Computed properties of Ba2ZrRuO6 (C2/m)

Ba2ZrRuO6 was derived from Ba2PbRuO6 (C2/m; itself made from SrRuO3 by substitution) by replacing Pb by Zr.

Method
Structure relaxed by PBE in the program VASP. Also run on that structure: revTPSS (VASP). Relaxed separately: the machine-learned potential MACE-MPA-0.

Computing times, on virtual CPUs of a shared server
Method | k-points | One run
PBE (VASP) | 10×10×4 | 3.8 min on 16 CPUs
revTPSS (VASP) | 10×10×4 | 24 min on 8 CPUs
MACE-MPA-0 | n/a | under 1 s on 1 CPU
One run is the wall time to compute the 10-atom cell from scratch, at fixed geometry with those k-points, plus any analysis of its bands, orbitals and charges, which differs between methods.

The density of states is a broadened average over interpolated bands, and can be 20% or more from the value at the Fermi level itself. The orbitals' densities at the program's own Fermi level add up to more than the PBE density of states. Two such values in three are over 10% too low, and some by half. PBE often misses the gap of magnetic compounds like this one. The spins were started parallel, and another order may lie lower.

Structure
The crystal is monoclinic (C2/m). Its primitive cell in POSCAR format:
Ba2ZrRuO6
1.0
5.5161 -1.6516 -0.0282
5.5161 1.6516 -0.0282
-0.0406 0 7.9059
O Ru Ba Zr
6 1 2 1
Direct
0.9522 0.9522 0.741
0.0478 0.0478 0.259
0.6217 0.6217 0.9619
0.3783 0.3783 0.0381
0.6128 0.6128 0.5428
0.3872 0.3872 0.4572
0 0 0.5
0.2546 0.2546 0.7385
0.7454 0.7454 0.2615
0 0 0

Stability
At 0 K, MACE-MPA-0 finds no imaginary vibration in a supercell of 80 atoms.

Properties
Property | PBE | MACE-MPA-0 | revTPSS
Formation energy (eV/atom) | −2.415 | −2.472 | n/a
Spin moment per atom (μB) | 0.20 | n/a | 0.20
Volume per atom (Å³) | 14.40 | 14.67 | n/a
Bulk modulus (GPa) | n/a | 129 | n/a
Density of states at E_F (states/eV per atom) | 0.18 | n/a | 0.11

It has no band gap in PBE, and the states at the Fermi level are mainly Ru d and O p.